Relaxed structures: HfZrSi2O8

One point defect at a time was put into HfZrSi2O8: O vacancy (site 4 of 8); Si vacancy (site 2 of 2); O interstitial. The perfect cell has 24 atoms. Its lattice was held, and the atoms relaxed.

A neutral O vacancy (site 4 of 8) in HfZrSi2O8 (Pm), 24-atom cell, relaxed in PBE:
23
Lattice="5.3467 3.6338 -0.9836 5.3467 -3.6338 -0.9836 -2.63 0 -6.3689" pbc="T T T"
O 6.486 -0.1 -7.616
Hf 5.387 1.729 -7.433
O 3.855 0.194 -6.835
Hf 0.204 1.692 -6.537
O 1.011 -0.128 -6.169
O -1.507 -0.041 -5.883
O 5.517 -1.827 -5.203
O 5.511 1.749 -5.164
O 3.026 -1.86 -4.583
Zr 3.99 -0.026 -4.558
O 7.365 -0.034 -4.595
O 2.985 1.79 -4.613
Zr -1.387 -0.047 -3.562
O 2 -0.036 -3.622
Si 1.709 -1.829 -3.473
Si 1.696 1.771 -3.474
O 4.883 0.067 -2.85
O 7.173 -1.89 -2.81
O 7.244 1.811 -2.825
O -0.485 -0.106 -1.809
Si 5.051 -3.276 -1.258
Si 4.88 0.178 -1.164
O 4.696 -1.684 -1.083

A neutral Si vacancy (site 2 of 2) in HfZrSi2O8 (Pm), 24-atom cell, spin-polarized, relaxed in PBE:
23
Lattice="5.3467 3.6338 -0.9836 5.3467 -3.6338 -0.9836 -2.63 0 -6.3689" pbc="T T T"
O 6.309 0 -7.203
O 3.9 0 -6.909
Hf 0.156 -1.774 -6.457
Hf 0.156 1.774 -6.457
O 1.385 0 -6.135
O -1.041 0 -5.721
O 5.504 -1.732 -5.149
O 5.504 1.732 -5.149
O 2.965 -1.82 -4.566
Zr 3.922 0 -4.64
O 2.965 1.82 -4.566
O 7.393 0 -4.476
Zr -1.402 0 -3.762
O 1.928 0 -3.567
Si 1.671 -1.907 -3.43
Si 1.671 1.907 -3.43
O 4.924 0 -2.956
O 7.117 -1.889 -2.789
O 7.117 1.889 -2.789
O -0.355 0 -1.912
O 4.468 -1.643 -1.294
Si 4.998 0 -1.266
O 4.468 1.643 -1.294

A neutral O interstitial in HfZrSi2O8 (Pm), 24-atom cell, relaxed in PBE:
25
Lattice="5.3467 3.6338 -0.9836 5.3467 -3.6338 -0.9836 -2.63 0 -6.3689" pbc="T T T"
O 6.401 -0.014 -7.591
Hf 5.45 1.817 -7.438
Hf 5.547 -1.817 -7.172
O 2.526 1.817 -7.223
O 3.987 -0.159 -6.719
O 1.055 0.014 -6.607
O -1.36 0.159 -5.735
O 2.602 1.817 -5.716
O 5.471 1.817 -5.181
O 5.549 -1.817 -4.999
O 3.002 -1.817 -4.49
O 7.271 0.001 -4.547
Zr 3.897 0.075 -4.449
Zr 3.897 3.558 -4.449
O 1.924 -0.001 -3.564
O 3.33 1.817 -3.556
Si 1.665 -1.817 -3.43
Si 1.687 1.817 -3.137
O 4.963 -0.045 -2.765
O 7.204 1.817 -2.775
O 7.117 -1.817 -2.49
O -0.383 0.045 -1.782
Si 5.122 -3.463 -1.164
Si 5.122 -0.171 -1.164
O 4.737 -1.817 -0.942
